Relaxed structures: Bi2Ge3O9

In Bi2Ge3O9, one Ge atom in 6 was replaced by C or Ir. All runs used one cell of 28 atoms, in which the atoms and the lattice relaxed.

C substituting for Ge in Bi2Ge3O9 (P63/m), 1 in 6, relaxed in HSE06:
28
Lattice="6.7822 -0.0592 0 -3.443 6.1982 0 0 0 9.784" pbc="T T T"
Bi -0.076 4.087 0.265
O 5.186 2.069 1.035
O 2.571 3.605 1.012
O 2.496 0.482 1.305
C 1.756 0.38 2.446
Ge 5.726 1.213 2.446
O 0.719 1.333 2.446
Ge 2.982 4.47 2.446
O -2.173 5.216 2.446
O 1.774 5.749 2.446
O 2.496 0.482 3.587
O 5.186 2.069 3.857
O 2.571 3.605 3.88
Bi -0.076 4.087 4.627
Bi 3.307 1.951 4.962
O 0.884 2.626 5.88
O -1.773 4.014 5.898
O 0.598 5.685 5.871
O 1.527 0.38 7.338
O 5.563 1.212 7.338
Ge 0.451 1.788 7.338
O 2.783 4.56 7.338
Ge -2.26 4.852 7.338
Ge 1.515 5.752 7.338
O 0.884 2.626 8.796
O -1.773 4.014 8.778
O 0.598 5.685 8.805
Bi 3.307 1.951 9.714

C substituting for Ge in Bi2Ge3O9 (P63/m), 1 in 6, relaxed in PBEsol:
28
Lattice="6.6901 -0.0439 0 -3.3828 6.1343 0 0 0 9.7332" pbc="T T T"
Bi -0.065 4.074 0.358
O 5.149 2.102 1.013
O 2.474 3.575 0.983
O 2.521 0.437 1.284
C 1.787 0.358 2.433
Ge 5.65 1.218 2.433
O 0.749 1.312 2.433
Ge 2.95 4.402 2.433
O -2.082 5.087 2.433
O 1.725 5.69 2.433
O 2.521 0.437 3.583
O 5.149 2.102 3.854
O 2.474 3.575 3.884
Bi -0.065 4.074 4.509
Bi 3.272 1.948 5.03
O 0.912 2.614 5.827
O -1.763 3.937 5.844
O 0.562 5.684 5.819
O 1.533 0.396 7.3
O 5.433 1.263 7.3
Ge 0.433 1.808 7.3
O 2.73 4.487 7.3
Ge -2.209 4.796 7.3
Ge 1.478 5.707 7.3
O 0.912 2.614 8.773
O -1.763 3.937 8.756
O 0.562 5.684 8.781
Bi 3.272 1.948 9.57

C substituting for Ge in Bi2Ge3O9 (P63/m), 1 in 6, relaxed in r2SCAN:
28
Lattice="6.7441 -0.0452 0 -3.4112 6.1599 0 0 0 9.6662" pbc="T T T"
Bi -0.067 4.078 0.343
O 5.168 2.08 1.004
O 2.537 3.59 0.978
O 2.51 0.475 1.271
C 1.777 0.388 2.417
Ge 5.688 1.214 2.417
O 0.725 1.334 2.417
Ge 2.983 4.433 2.417
O -2.125 5.146 2.417
O 1.763 5.712 2.417
O 2.51 0.475 3.562
O 5.168 2.08 3.829
O 2.537 3.59 3.855
Bi -0.067 4.078 4.49
Bi 3.299 1.96 4.987
O 0.886 2.621 5.79
O -1.759 3.981 5.805
O 0.594 5.67 5.78
O 1.523 0.394 7.25
O 5.503 1.226 7.25
Ge 0.429 1.799 7.25
O 2.776 4.516 7.25
Ge -2.226 4.825 7.25
Ge 1.508 5.71 7.25
O 0.886 2.621 8.709
O -1.759 3.981 8.695
O 0.594 5.67 8.72
Bi 3.299 1.96 9.513

Ir substituting for Ge in Bi2Ge3O9 (P63/m), 1 in 6, spin-polarized, relaxed in HSE06:
28
Lattice="7.0976 -0.0916 0.085 -3.6287 5.907 0.016 0.1252 0.0992 10.1033" pbc="T T T"
Bi -0.114 3.882 0.296
O 2.57 3.634 0.868
O 2.487 0.52 1.106
O 4.951 2.02 1.32
O 0.294 1.771 2.171
Ge 3.072 4.086 2.473
Ge 5.741 1.198 2.623
O -2.445 4.812 2.716
Ir 1.846 0.812 2.847
O 1.858 5.365 2.832
O 2.672 2.667 3.489
O 5.457 1.897 4.21
O 2.786 0.254 4.359
Bi -0.058 3.99 4.871
Bi 3.749 1.829 5.45
O 1.081 2.717 6.207
O -1.715 3.889 6.172
O 0.856 5.55 6.189
O 1.788 0.481 7.571
O 6.079 1.214 7.642
Ge 0.643 1.833 7.619
Ge -2.222 4.684 7.632
O 3.118 4.346 7.688
Ge 1.788 5.492 7.675
O 1.003 2.567 9.144
O -1.701 3.888 9.075
O 0.782 5.481 9.081
Bi 3.525 2.079 9.935

Ir substituting for Ge in Bi2Ge3O9 (P63/m), 1 in 6, spin-polarized, relaxed in PBEsol:
28
Lattice="6.9236 -0.0375 0.1119 -3.4952 5.8286 -0.0114 0.1607 0.0766 10.0686" pbc="T T T"
Bi -0.085 3.898 0.422
O 2.46 3.654 0.825
O 2.456 0.479 1.05
O 4.742 2.161 1.419
O 0.317 1.781 2.078
Ge 3.089 4.018 2.425
Ge 5.593 1.241 2.64
O -2.227 4.701 2.624
Ir 1.847 0.807 2.814
O 1.859 5.318 2.831
O 2.583 2.654 3.496
O 5.414 1.935 4.26
O 2.699 0.263 4.365
Bi 0.007 3.892 4.745
Bi 3.671 1.828 5.546
O 1.165 2.658 6.143
O -1.629 3.781 6.114
O 0.869 5.473 6.163
O 1.838 0.479 7.555
O 5.912 1.265 7.618
Ge 0.661 1.83 7.59
Ge -2.058 4.596 7.599
O 3.101 4.261 7.701
Ge 1.785 5.431 7.667
O 1.07 2.555 9.118
O -1.586 3.778 9.058
O 0.805 5.491 9.102
Bi 3.473 2.07 9.799

Ir substituting for Ge in Bi2Ge3O9 (P63/m), 1 in 6, spin-polarized, relaxed in r2SCAN:
28
Lattice="7.0116 -0.0661 0.1056 -3.5634 5.8806 -0.0121 0.154 0.0699 10.02" pbc="T T T"
Bi -0.104 3.908 0.369
O 2.522 3.639 0.838
O 2.455 0.492 1.04
O 4.854 2.06 1.341
O 0.305 1.778 2.111
Ge 3.081 4.058 2.435
Ge 5.67 1.212 2.614
O -2.331 4.747 2.641
Ir 1.852 0.803 2.81
O 1.868 5.35 2.809
O 2.639 2.67 3.48
O 5.432 1.909 4.213
O 2.746 0.252 4.349
Bi -0.017 3.937 4.751
Bi 3.713 1.824 5.485
O 1.122 2.667 6.114
O -1.652 3.836 6.1
O 0.875 5.502 6.127
O 1.813 0.474 7.521
Ge 0.652 1.825 7.55
O 6.002 1.225 7.592
O 3.124 4.31 7.635
Ge -2.13 4.648 7.561
Ge 1.798 5.458 7.616
O -1.637 3.845 9.01
O 0.807 5.482 9.034
O 1.037 2.567 9.064
Bi 3.511 2.054 9.777
